Monoclinic Sr2Ta2Ir4Ga from first principles

Sr2Ta2Ir4Ga was derived from Sr2Zr2Ir4Ga (C2/m; itself made from Y4Co4Ga by substitution) by replacing Zr by Ta.

PBE: plane-wave DFT (VASP), gave the structure
PET-MAD-S 1.6: machine-learned potential, relaxed for itself

Computing times, on virtual CPUs of a shared server
Method | k-points | One run
PBE (VASP) | 8×8×4 | 3.9 min on 4 CPUs
r2SCAN (VASP) | 8×8×4 | 6.7 min on 8 CPUs
PET-MAD-S 1.6 | n/a | under 1 s on 1 CPU
One run is the wall time to compute the 9-atom cell from scratch, at fixed geometry with those k-points, plus any analysis of its bands, orbitals and charges, which differs between methods.

An atom moved by 1.1 Å as the cell relaxed, so its bonds may not be those that it was built with. The cell's proportions changed by 41% as it relaxed. The density of states is a broadened average over interpolated bands, and can be 20% or more from the value at the Fermi level itself.

The crystal is monoclinic (C2/m). Its primitive cell in POSCAR format:
Sr2Ta2Ir4Ga
1.0
5.8925 -2.0448 -0.9641
5.8925 2.0448 -0.9641
-4.5872 0 9.0594
Ga Sr Ta Ir
1 2 2 4
Direct
0.5 0.5 0.5
0.3108 0.3108 0.7147
0.6892 0.6892 0.2853
0.6495 0.6495 0.8575
0.3505 0.3505 0.1425
0.0175 0.0175 0.6532
0.9825 0.9825 0.3468
0.9138 0.9138 0.0386
0.0862 0.0862 0.9614

Property | Method and value
Formation energy (eV/atom) | PBE gives −0.467, PET-MAD-S 1.6 gives −0.534
Volume per atom (Å³) | PBE gives 22.25, PET-MAD-S 1.6 gives 21.98
Bulk modulus (GPa) | PET-MAD-S 1.6 gives 109
Density of states at E_F (states/eV per atom) | PBE gives 0.51

It has no band gap in PBE, and the states at the Fermi level are mainly Ir d and Ta d.

At 0 K, PET-MAD-S 1.6 finds no imaginary vibration in a supercell of 36 atoms.